Computed properties of Cu2AuGaSe2S2 (P-42m)

Cu2AuGaSe2S2 was derived from Mg2AuGaSe4 (I-42m) by replacing Mg by Cu, then making a 2 + 2 superlattice of Se and S (001) planes.

The geometry is from r2SCAN (VASP, 500 eV cutoff) under symmetry constraints. Values from PBEsol (VASP) and the machine-learned potential MACE-MPA-0 follow a separate relaxation.

Computing times, on virtual CPUs of a shared Intel Xeon server
Method | k-points | One run
r2SCAN (VASP) | 6×6×3 | not given
r2SCAN (GPAW) | 6×6×3 | 12 min on 8 CPUs
PBEsol (VASP) | 6×6×3 | not given
MACE-MPA-0 | n/a | under 1 s on 1 CPU
PBEsol+DMFT (w2dynamics) | 6×6×4 | not given
One run is the wall time to compute the 16-atom cell from scratch, at fixed geometry with those k-points, plus any analysis of its bands, orbitals and charges, which differs between methods. DMFT's k-points and times are for primitive cells, which can have fewer atoms, and one run covers its bands and all the iterations of its loop.

The formation energy's elemental references include the S8 molecule. The density of states is a broadened average over interpolated bands, and can be 20% or more from the value at the Fermi level itself. The k-mesh alone can make changes of about 3% in the density of states, so its trend here is hardly resolved.

{"space_group": "P-42m (No. 111)", "abc_angstrom": [5.516, 5.516, 10.831], "angles": [90, 90, 90], "sites": [["Cu", "4m", 0, 0.5, 0.2696], ["Ga", "1d", 0.5, 0.5, 0], ["Ga", "1c", 0, 0, 0.5], ["S", "4n", 0.2366, 0.2366, 0.6252], ["Se", "4n", 0.2589, 0.2589, 0.1407], ["Au", "1a", 0, 0, 0], ["Au", "1b", 0.5, 0.5, 0.5]]}

Method | Formation energy (eV/atom) | Volume per atom (Å³) | Bulk modulus (GPa) | Density of states within 0.4 eV of E_F (states/eV per atom)
r2SCAN | −0.347 | 20.59 | n/a | 0.57
PBEsol | −0.271 | 20.18 | n/a | 0.55
MACE-MPA-0 | −0.274 | 21.40 | 63 | n/a

It has no band gap in r2SCAN. Dynamical mean-field theory (PBEsol+DMFT in w2dynamics; U = 9.4 eV and J = 0.98 eV on Cu d; a static U of 3 eV on S p and 3 eV on Se p) describes the paramagnet at 600 K. Such results depend on U and J, and some true Mott insulators stay metals. The paramagnet is a Fermi liquid. It has a mass enhancement of 1.0 and no large unscreened d moment.

At 0 K, MACE-MPA-0 finds no imaginary vibration in a supercell of 64 atoms.